Relaxed structures: TiCoNi2Al2

Films of TiCoNi2Al2 with (010) faces were cut to different thicknesses. Each has the bulk's composition, and bare surfaces. Indices refer to the conventional cell of the ordered crystal (Cmmm). The in-plane lattice was held at the bulk's, and all atoms relaxed.

TiCoNi2Al2 (Cmmm), relaxed in PBEsol:
{"group": "Cmmm", "cell": {"a": 4.068, "b": 12.396, "c": 2.865}, "sites": [["Al", "4j", 0, 0.3333, 0.5], ["Co", "2b", 0, 0.5, 0], ["Ni", "4i", 0, 0.1657, 0], ["Ti", "2d", 0, 0, 0.5]]}

The (010) surface of TiCoNi2Al2 (Cmmm), 6.2 Å film, relaxed in r2SCAN:
6
Lattice="2.8749 0 0 0 4.0772 0 0 0 17.1349" pbc="T T F"
Al 1.437 0 6.473
Ni 0 2.039 6.604
Co 0 0 8.567
Ti 1.437 2.039 8.567
Ni 0 2.039 10.531
Al 1.437 0 10.662

The (010) surface of TiCoNi2Al2 (Cmmm), 6.2 Å film, relaxed in PBEsol:
6
Lattice="2.8646 0 0 0 4.0676 0 0 0 17.1349" pbc="T T F"
Al 1.432 0 6.474
Ni 0 2.034 6.606
Co 0 0 8.567
Ti 1.432 2.034 8.567
Ni 0 2.034 10.529
Al 1.432 0 10.661

The (010) surface of TiCoNi2Al2 (Cmmm), 12.4 Å film, relaxed in r2SCAN:
12
Lattice="2.8749 0 0 0 4.0772 0 0 0 23.3338" pbc="T T F"
Al 1.437 0 6.479
Ni 0 2.039 6.602
Ti 1.437 2.039 8.532
Co 0 0 8.615
Al 1.437 0 10.648
Ni 0 2.039 10.607
Ni 0 0 12.727
Al 1.437 2.039 12.686
Co 0 2.039 14.719
Ti 1.437 0 14.802
Ni 0 0 16.731
Al 1.437 2.039 16.855

The (010) surface of TiCoNi2Al2 (Cmmm), 12.4 Å film, relaxed in PBEsol:
12
Lattice="2.8646 0 0 0 4.0676 0 0 0 23.3338" pbc="T T F"
Al 1.432 0 6.486
Ni 0 2.034 6.607
Ti 1.432 2.034 8.538
Co 0 0 8.618
Al 1.432 0 10.642
Ni 0 2.034 10.614
Ni 0 0 12.719
Al 1.432 2.034 12.692
Co 0 2.034 14.716
Ti 1.432 0 14.796
Ni 0 0 16.727
Al 1.432 2.034 16.848

The (010) surface of TiCoNi2Al2 (Cmmm), 18.6 Å film, relaxed in r2SCAN:
18
Lattice="2.8749 0 0 0 4.0772 0 0 0 29.5328" pbc="T T F"
Al 1.437 0 6.474
Ni 0 2.039 6.601
Ti 1.437 2.039 8.529
Co 0 0 8.608
Al 1.437 0 10.64
Ni 0 2.039 10.604
Ni 0 0 12.716
Al 1.437 2.039 12.686
Ti 1.437 0 14.766
Co 0 2.039 14.766
Ni 0 0 16.817
Al 1.437 2.039 16.847
Al 1.437 0 18.893
Ni 0 2.039 18.929
Co 0 0 20.925
Ti 1.437 2.039 21.004
Ni 0 2.039 22.932
Al 1.437 0 23.059

The (010) surface of TiCoNi2Al2 (Cmmm), 18.6 Å film, relaxed in PBEsol:
18
Lattice="2.8646 0 0 0 4.0676 0 0 0 29.5328" pbc="T T F"
Al 1.432 0 6.486
Ni 0 2.034 6.61
Ti 1.432 2.034 8.539
Co 0 0 8.615
Al 1.432 0 10.637
Ni 0 2.034 10.616
Ni 0 0 12.71
Al 1.432 2.034 12.696
Ti 1.432 0 14.766
Co 0 2.034 14.766
Ni 0 0 16.823
Al 1.432 2.034 16.836
Al 1.432 0 18.896
Ni 0 2.034 18.917
Co 0 0 20.918
Ti 1.432 2.034 20.993
Ni 0 2.034 22.922
Al 1.432 0 23.046
